Relaxed structures: Ba2InTaO6

In Ba2InTaO6, every In atom was replaced by Al, Ga or Tl. Each began in the structure of Ba2InTaO6, and the atoms and the lattice relaxed within its symmetry.

Ba2InTaO6 (Fm-3m), relaxed in r2SCAN+D3(BJ)-ATM:
{"group": "Fm-3m", "cell": {"a": 8.289}, "sites": [["Ba", "8c", 0.25, 0.25, 0.25], ["In", "4a", 0, 0, 0], ["O", "24e", 0, 0, 0.2603], ["Ta", "4b", 0, 0, 0.5]]}

Ba2AlTaO6 (Fm-3m), relaxed in r2SCAN+D3(BJ)-ATM:
{"group": "Fm-3m", "cell": {"a": 7.959}, "sites": [["Al", "4a", 0, 0, 0], ["Ba", "8c", 0.25, 0.25, 0.25], ["O", "24e", 0, 0, 0.2478], ["Ta", "4b", 0, 0, 0.5]]}

Ba2GaTaO6 (Fm-3m), relaxed in r2SCAN+D3(BJ)-ATM:
{"group": "Fm-3m", "cell": {"a": 8.047}, "sites": [["Ba", "8c", 0.25, 0.25, 0.25], ["Ga", "4a", 0, 0, 0], ["O", "24e", 0, 0, 0.2517], ["Ta", "4b", 0, 0, 0.5]]}

Ba2TlTaO6 (Fm-3m), relaxed in r2SCAN:
{"group": "Fm-3m", "cell": {"a": 8.431}, "sites": [["Ba", "8c", 0.25, 0.25, 0.25], ["O", "24e", 0, 0, 0.2649], ["Ta", "4b", 0, 0, 0.5], ["Tl", "4a", 0, 0, 0]]}

Ba2TlTaO6 (Fm-3m), relaxed in r2SCAN+D3(BJ)-ATM:
{"group": "Fm-3m", "cell": {"a": 8.414}, "sites": [["Ba", "8c", 0.25, 0.25, 0.25], ["O", "24e", 0, 0, 0.2647], ["Ta", "4b", 0, 0, 0.5], ["Tl", "4a", 0, 0, 0]]}

Ba2GaTaO6 (Fm-3m), held on the lattice of Ba2InTaO6, relaxed in r2SCAN:
{"group": "Fm-3m", "cell": {"a": 8.305}, "sites": [["Ba", "8c", 0.25, 0.25, 0.25], ["Ga", "4a", 0, 0, 0], ["O", "24e", 0, 0, 0.2547], ["Ta", "4b", 0, 0, 0.5]]}

Ba2GaTaO6 (Fm-3m), held on the lattice of Ba2InTaO6, relaxed in PBEsol:
{"group": "Fm-3m", "cell": {"a": 8.27}, "sites": [["Ba", "8c", 0.25, 0.25, 0.25], ["Ga", "4a", 0, 0, 0], ["O", "24e", 0, 0, 0.2545], ["Ta", "4b", 0, 0, 0.5]]}

Ba2GaTaO6 (Fm-3m), held on the lattice of Ba2InTaO6, relaxed in r2SCAN+D3(BJ)-ATM:
{"group": "Fm-3m", "cell": {"a": 8.289}, "sites": [["Ba", "8c", 0.25, 0.25, 0.25], ["Ga", "4a", 0, 0, 0], ["O", "24e", 0, 0, 0.2545], ["Ta", "4b", 0, 0, 0.5]]}
